Relaxed structures: WPd2

One point defect at a time was put into WPd2: Pd vacancy; Pd-on-W antisite. The perfect cell has 27 atoms. Its lattice was held, and the atoms relaxed.

A neutral Pd vacancy in WPd2 (I4/mmm), 27-atom cell, relaxed in r2SCAN (VASP):
{"group": "I4mm", "cell": {"a": 8.266, "c": 11.94}, "sites": [["Pd", "2a", 0, 0, 0.3314], ["Pd", "8c", 0.167, 0.167, 0.8281], ["Pd", "8c", 0.1676, 0.1676, 0.5047], ["Pd", "8d", 0, 0.3242, 0.0048], ["Pd", "8d", 0, 0.3342, 0.3294], ["W", "2a", 0, 0, 0.6674], ["W", "8c", 0.1656, 0.1656, 0.167], ["W", "8d", 0, 0.3346, 0.6653]]}

A neutral Pd vacancy in WPd2 (I4/mmm), 27-atom cell, relaxed in PBEsol (VASP):
{"group": "I4mm", "cell": {"a": 8.225, "c": 11.795}, "sites": [["Pd", "2a", 0, 0, 0.3313], ["Pd", "8c", 0.167, 0.167, 0.8288], ["Pd", "8c", 0.1676, 0.1676, 0.5042], ["Pd", "8d", 0, 0.3254, 0.0042], ["Pd", "8d", 0, 0.3342, 0.3298], ["W", "2a", 0, 0, 0.6674], ["W", "8c", 0.1658, 0.1658, 0.1668], ["W", "8d", 0, 0.3345, 0.6655]]}

A neutral Pd-on-W antisite in WPd2 (I4/mmm), 27-atom cell, relaxed in r2SCAN (VASP):
{"group": "I4/mmm", "cell": {"a": 8.266, "c": 11.94}, "sites": [["Pd", "2a", 0, 0, 0], ["Pd", "4e", 0, 0, 0.3363], ["Pd", "16m", 0.1675, 0.1675, 0.1621], ["Pd", "16n", 0, 0.3327, 0.3382], ["W", "8h", 0.1657, 0.1657, 0.5], ["W", "8i", 0, 0.3385, 0]]}

A neutral Pd-on-W antisite in WPd2 (I4/mmm), 27-atom cell, relaxed in PBEsol (VASP):
{"group": "I4/mmm", "cell": {"a": 8.225, "c": 11.795}, "sites": [["Pd", "2a", 0, 0, 0], ["Pd", "4e", 0, 0, 0.3363], ["Pd", "16m", 0.1674, 0.1674, 0.1629], ["Pd", "16n", 0, 0.3331, 0.3382], ["W", "8h", 0.1659, 0.1659, 0.5], ["W", "8i", 0, 0.3363, 0]]}
